Relaxed structures: NbMo

Biaxial strain was applied to NbMo in the (100) plane. Positive strain is tensile. The atoms and the rest of the lattice relaxed, so that the only stress is the imposed one.

NbMo (Cmmm), -1.5% biaxial strain in the (100) plane, relaxed in PBEsol (VASP):
{"group": "Cmmm", "cell": {"a": 3.234, "b": 4.478, "c": 4.414}, "sites": [["Mo", "2c", 0, 0.5, 0.5], ["Nb", "2a", 0, 0, 0]]}

NbMo (Cmmm), +1.5% biaxial strain in the (100) plane, relaxed in PBEsol (VASP):
{"group": "Cmmm", "cell": {"a": 3.16, "b": 4.615, "c": 4.548}, "sites": [["Mo", "2c", 0, 0.5, 0.5], ["Nb", "2a", 0, 0, 0]]}

NbMo (Cmmm), +3% biaxial strain in the (100) plane, relaxed in PBEsol (VASP):
{"group": "Cmmm", "cell": {"a": 3.126, "b": 4.683, "c": 4.615}, "sites": [["Mo", "2c", 0, 0.5, 0.5], ["Nb", "2a", 0, 0, 0]]}

NbMo (Cmmm), +3% biaxial strain in the (100) plane, other dimensions held, relaxed in PBEsol (VASP):
{"group": "Cmmm", "cell": {"a": 3.196, "b": 4.683, "c": 4.615}, "sites": [["Mo", "2c", 0, 0.5, 0.5], ["Nb", "2a", 0, 0, 0]]}
